Relaxed structures: CoAl

In CoAl, one Al atom in 16 was replaced by Mn or Au. All runs used one cell of 32 atoms, in which the atoms and the lattice relaxed.

Mn substituting for Al in CoAl (Pm-3m), 1 in 16, spin-polarized, relaxed in r2SCAN:
{"group": "Fm-3m", "cell": {"a": 11.316}, "sites": [["Al", "4a", 0, 0, 0], ["Al", "8c", 0.25, 0.25, 0.25], ["Al", "24d", 0, 0.25, 0.25], ["Al", "24e", 0, 0, 0.251], ["Co", "32f", 0.1248, 0.1248, 0.1248], ["Co", "32f", 0.1257, 0.1257, 0.3743], ["Mn", "4b", 0, 0, 0.5]]}

Mn substituting for Al in CoAl (Pm-3m), 1 in 16, spin-polarized, relaxed in PBEsol:
{"group": "Fm-3m", "cell": {"a": 11.29}, "sites": [["Al", "4a", 0, 0, 0], ["Al", "8c", 0.25, 0.25, 0.25], ["Al", "24d", 0, 0.25, 0.25], ["Al", "24e", 0, 0, 0.2513], ["Co", "32f", 0.1249, 0.1249, 0.1249], ["Co", "32f", 0.1249, 0.1249, 0.3751], ["Mn", "4b", 0, 0, 0.5]]}

Au substituting for Al in CoAl (Pm-3m), 1 in 16, relaxed in r2SCAN:
{"group": "Fm-3m", "cell": {"a": 11.358}, "sites": [["Al", "4a", 0, 0, 0], ["Al", "8c", 0.25, 0.25, 0.25], ["Al", "24d", 0, 0.25, 0.25], ["Al", "24e", 0, 0, 0.2503], ["Au", "4b", 0, 0, 0.5], ["Co", "32f", 0.1246, 0.1246, 0.1246], ["Co", "32f", 0.1285, 0.1285, 0.3715]]}

Au substituting for Al in CoAl (Pm-3m), 1 in 16, relaxed in PBEsol:
{"group": "Fm-3m", "cell": {"a": 11.351}, "sites": [["Al", "4a", 0, 0, 0], ["Al", "8c", 0.25, 0.25, 0.25], ["Al", "24d", 0, 0.25, 0.25], ["Al", "24e", 0, 0, 0.2504], ["Au", "4b", 0, 0, 0.5], ["Co", "32f", 0.1247, 0.1247, 0.1247], ["Co", "32f", 0.1283, 0.1283, 0.3717]]}
